Tetragonal Sb2GaP2As from first principles

This crystal was derived from In2GaP2As (I-4m2; itself made from InP by substitution) by replacing In by Sb.

How was it computed?
We optimised the atoms and lattice with plane-wave PBEsol in VASP, keeping the symmetry. For comparison we relaxed it with the machine-learned potential PET-OMAD-S.

Computing times, on virtual CPUs of a shared server
Method | k-points | One run
PBEsol (VASP) | 9×9×9 | 68 s on 1 CPU
PET-OMAD-S | n/a | under 1 s on 1 CPU
One run is the wall time to compute the 6-atom cell from scratch, at fixed geometry with those k-points, plus any analysis of its bands, orbitals and charges, which differs between methods.

The cell's proportions changed by 26% as it relaxed. A machine-learned potential finds that this structure, once disturbed, distorts and gains at least 110 meV per atom. The density of states is a broadened average over interpolated bands, and can be 20% or more from the value at the Fermi level itself. The formation energy's elemental references include orthorhombic P.

What does the calculation predict?
Property | PBEsol | PET-OMAD-S
Formation energy (eV/atom) | 0.150 | 0.172
Volume per atom (Å³) | 25.52 | 25.55
Density of states at E_F (states/eV per atom) | 0.24 | n/a
Highest phonon at Γ (cm⁻¹) | 338 | 332

It has no band gap in PBEsol.

What is known of its stability?
At 0 K, PBEsol finds it unstable, with imaginary vibration at the zone centre (down to 28i cm⁻¹). In PBEsol it is unstable against its elements.

Where are the atoms?
The crystal is tetragonal (I-4m2). Its primitive cell in POSCAR format:
Sb2GaP2As
1.0
0 -3.8473 0
-3.8473 0 0
1.9236 -1.9236 -10.3467
P Ga As Sb
2 1 1 2
Direct
0.5654 0.9346 0.8692
0.9346 0.5654 0.1308
0.5 0.5 0
0.25 0.25 0.5
0.848 0.152 0.304
0.152 0.848 0.696